Relaxed structures: InBiS2

In InBiS2, every Bi atom was replaced by P or As. Each began in the structure of InBiS2, and the atoms and the lattice relaxed within its symmetry.

InBiS2 (P-6m2), unstable to distortion according to a learned potential, relaxed in PBEsol (GPAW):
{"group": "P-6m2", "cell": {"a": 3.815, "c": 8.788}, "sites": [["Bi", "1d", "1/3", "2/3", 0.5], ["In", "1a", 0, 0, 0], ["S", "2g", 0, 0, 0.3029]]}
